Monoclinic W3Se5Te from first principles

W3Se5Te was derived from W3S5Te (Cm; itself made from WS2 by substitution) by replacing S by Se.

How was it computed?
VASP relaxed the cell in HSE06+D3, with PBE PAW potentials (Se, Te_GW, W_sv), a 450 eV cutoff, Gaussian smearing of 0.02 eV, 25% exact exchange screened at 0.2 1/Å, and energies, forces and stresses corrected to twice the k-points along each axis by r2SCAN's change. A copy was also relaxed with r2SCAN+D3(BJ) (VASP) and the machine-learned potential PET-OMat-S+D3(BJ).

Computing times, on virtual CPUs of a shared Intel Xeon server
Method | k-points | One run
HSE06+D3 (VASP) | 3×3×3 | not given
r2SCAN+D3(BJ) (VASP) | 5×5×4 | not given
GLLB-SC (GPAW) | 5×5×4 | 2.4 min on 2 CPUs
LC-ωPBE (VASP) | 3×3×2 | not given
PET-OMat-S+D3(BJ) | n/a | under 1 s on 1 CPU
One run is the wall time to compute the 9-atom cell from scratch, at fixed geometry with those k-points, plus any analysis of its bands, orbitals and charges, which differs between methods. Semilocal runs correct the energies, forces and stresses of HSE06+D3 (VASP) for a coarse k-mesh, and a single run's time leaves them out.

Spin-orbit coupling is left out of the properties listed below, though the crystal holds Te and W. HSE06+D3 (VASP): In tests on layered crystals, this functional mostly had a layer's own lattice within 1%, but put the layers 2 to 3% too far apart. The HSE06+D3 k-mesh is coarse, which can put its gap about 0.05 eV off.

Where are the atoms?
The crystal is monoclinic (Cm). Its primitive cell in extended XYZ format, in Å:
9
Lattice="2.861 -4.9544 0.0045 2.861 4.9544 0.0045 -1.8964 0 6.7292" pbc="T T T"
Se 3.816 0 1.632
Se 1.92 -3.302 5.093
Se 0.949 1.656 1.677
Se 1.92 3.302 5.093
Se 0.949 -1.656 1.677
Te 1.923 0 4.878
W 0.031 0 0.015
W 2.845 1.675 0.018
W 2.845 -1.675 0.018

What does the calculation predict?
Property | HSE06+D3 | r2SCAN+D3(BJ) | PET-OMat-S+D3(BJ)
Band gap (eV) | 1.47 | 1.04 | n/a
Formation energy (eV/atom) | n/a | −0.514 | −0.467
Volume per atom (Å³) | 21.21 | 21.50 | 20.92
Bulk modulus (GPa) | n/a | n/a | 53

In HSE06+D3 the gap is indirect. LC-ωPBE typically makes a semiconductor's gap 4.5 eV too wide. The hybrid LC-ωPBE in the program VASP disagrees on the band gap, giving 5.35 eV. The tight-binding model GFN1-xTB disagrees on the band gap, giving 0.44 eV.

What is known of its stability?
At 0 K, PET-OMat-S+D3(BJ) finds no imaginary vibration in a supercell of 72 atoms.